Relaxed structures: Si3GeSn2

In Si3GeSn2, one Si atom in 15 (next to 4 Sn) was replaced by P or Co. All runs used one cell of 30 atoms, in which the atoms and the lattice relaxed.

P substituting for Si (next to 4 Sn) in Si3GeSn2 (Imm2), 1 in 15, relaxed in PBEsol (VASP):
30
Lattice="-8.2266 4.1549 0 -4.1131 -8.3092 0 -6.1699 -2.0772 8.7295" pbc="T T T"
Si -10.264 -4.17 1.44
Si -10.303 0.016 1.44
P -6.17 -4.155 1.47
Si -6.187 -0.013 1.49
Si -2.04 0.013 1.49
Sn -12.305 -4.159 3.011
Sn -8.236 -4.157 3.022
Sn -4.104 -4.152 3.022
Sn -8.261 0.004 3.011
Sn -4.113 0 3.008
Si -12.34 -6.232 4.538
Si -8.202 -6.245 4.544
Si -12.346 -2.085 4.543
Si -8.22 -2.069 4.543
Si -4.137 -2.064 4.544
Si -14.403 -6.243 5.765
Si -10.277 -6.22 5.765
Si -14.384 -2.084 5.8
Si -10.283 -2.077 5.786
Si -6.182 -2.07 5.8
Ge -10.27 -8.284 7.07
Ge -14.41 -4.18 7.07
Ge -10.276 -4.164 7.072
Ge -14.396 0 7.071
Ge -10.29 0.009 7.072
Sn -12.336 -8.32 8.674
Sn -16.453 -4.154 8.682
Sn -12.343 -4.143 8.674
Sn -8.222 -4.125 8.674
Sn -12.344 -0.029 8.674

Co substituting for Si (next to 4 Sn) in Si3GeSn2 (Imm2), 1 in 15, spin-polarized, relaxed in PBEsol (VASP):
30
Lattice="-8.1005 4.0696 0 -4.0497 -8.1381 0 -6.0751 -2.0342 8.9338" pbc="T T T"
Si -9.997 -4.094 1.522
Co -6.075 -4.069 1.513
Si -6.1 -0.128 1.479
Si -10.254 0.026 1.522
Si -2.001 0.128 1.479
Sn -12.099 -4.056 3.043
Sn -8.152 -0.012 3.043
Sn -4.05 0 3.044
Sn -7.908 -4.067 3.098
Sn -4.242 -4.07 3.098
Si -12.15 -6.103 4.613
Si -8.092 -6.119 4.64
Si -4.058 -2.019 4.64
Si -12.15 -2.043 4.653
Si -8.1 -2.025 4.653
Si -14.183 -6.102 5.906
Si -10.117 -6.104 5.906
Si -14.174 -2.043 5.933
Si -10.125 -2.034 5.919
Si -6.076 -2.025 5.933
Ge -10.12 -4.069 7.237
Ge -10.13 0.001 7.237
Ge -10.114 -8.131 7.254
Ge -14.186 -4.075 7.254
Ge -14.176 0.001 7.274
Sn -12.153 -7.931 8.865
Sn -12.147 -4.275 8.865
Sn -16.2 -4.068 8.908
Sn -8.114 -4.015 8.906
Sn -12.136 -0.053 8.906
